Sr4V2O7 (Cmce)

The starting structure is that of Ca4Mn2O7 (Cmce), with Mn replaced by V, and Ca replaced by Sr.

VASP relaxed the atoms and the lattice in PBE+U, with PBE PAW potentials (O, V_pv, Sr_sv), a 520 eV cutoff, Gaussian smearing of 0.05 eV, U = 3.25 eV on V d and 5×5×2 k-points along the computed cell's own vectors. r2SCAN was run once at that geometry, with no U, from the same starting spins. The spins are collinear and spin–orbit coupling is left out, so no moment has an orbital part. An atom's moment is the part within a sphere round it, so the atoms' moments needn't add up to the cell's. In a test, such moments on V to Ni lay typically 0.2 to 0.4 μB from measured ordered moments. In a test, a search of spin orders like the one below ended with antiparallel spins for three in four known antiferromagnets, and with parallel ones for seven in eight ferromagnets.

Computing times, on virtual CPUs of a shared server
Method | k-points | Work | Runs | Total CPU time
PBE+U (VASP) | 5×5×2 | 1 cell of 26 atoms, relaxed | 11 | 17 h
r2SCAN (VASP) | 5×5×2 | 1 cell of 26 atoms, fixed geometry | 1 | 2.3 h
A total includes any relaxation, mostly from another method's geometry, and further runs for band edges, spin states, other properties or references, whose cells and meshes can differ.

The PBE+U formation energy is against the pure elements, each relaxed by the same method but with no U on V. It includes the fitted corrections of Wang et al. (2021) that the Materials Project uses: −0.687 eV for each O and −1.700 eV for each V. In a test on known compounds, such values lay typically 0.05 eV per atom from measured enthalpies, and over 0.18 in one case of ten. It doesn't show whether the crystal is stable against other compounds.

Property | Method and value
Net spin moment of the 26-atom cell | PBE+U gives 0.00 μB, r2SCAN gives 0.01 μB
Formation energy | PBE+U gives −2.877 eV/atom
Volume | PBE+U gives 15.01 Å³ per atom

In PBE+U the state given has antiparallel spins that cancel, and a gap at the computed k-points. Its spins started with sizes of 3 μB on V. The crystal was first relaxed from a start with parallel spins, and two other patterns of signs were then tried at that geometry. The lower lay 11 meV per atom of V below the first state, so it was relaxed in its turn and is the one given. The first had parallel spins, with a net moment of 8.00 μB for this cell. An order that wasn't tried may lie lower. The relaxation kept the symmetry of the atoms and their starting spins. Any distortions of under 0.02 Å were then averaged out.

The crystal is orthorhombic (Cmce). Its 26-atom cell in fractional coordinates:
a, b, c = 7.115, 7.115, 10.689 Å; α, β, γ = 90°, 90°, 46.13°
O 0.5 0.5 0
O 0 0 0.5
O 0.9343 0.0657 0.7888
O 0.4343 0.5657 0.7112
O 0.5657 0.4343 0.2888
O 0.0657 0.9343 0.2112
O 0.1072 0.5783 0.38
O 0.9217 0.3928 0.12
O 0.3928 0.9217 0.88
O 0.5783 0.1072 0.62
O 0.8928 0.4217 0.62
O 0.0783 0.6072 0.88
O 0.4217 0.8928 0.38
O 0.6072 0.0783 0.12
V 0.7558 0.2442 0.1309
V 0.7442 0.2558 0.6309
V 0.2558 0.7442 0.3691
V 0.2442 0.7558 0.8691
Sr 0.9316 0.3706 0.3745
Sr 0.1294 0.5684 0.1255
Sr 0.5684 0.1294 0.8745
Sr 0.3706 0.9316 0.6255
Sr 0.6294 0.0684 0.3745
Sr 0.4316 0.8706 0.1255
Sr 0.8706 0.4316 0.8745
Sr 0.0684 0.6294 0.6255

Spin moments in μB, in the same order of atoms:
PBE+U: 0.00 0.00 0.01 0.01 −0.01 −0.01 0.00 0.00 0.00 0.00 0.00 0.00 0.00 0.00 1.86 −1.86 1.86 −1.86 0.00 0.00 0.00 0.00 0.00 0.00 0.00 0.00
r2SCAN: 0.00 0.00 0.02 0.02 −0.02 −0.02 0.00 0.00 0.00 0.00 0.00 0.00 0.00 0.00 1.78 −1.77 1.78 −1.77 0.00 0.00 0.00 0.00 0.00 0.00 0.00 0.00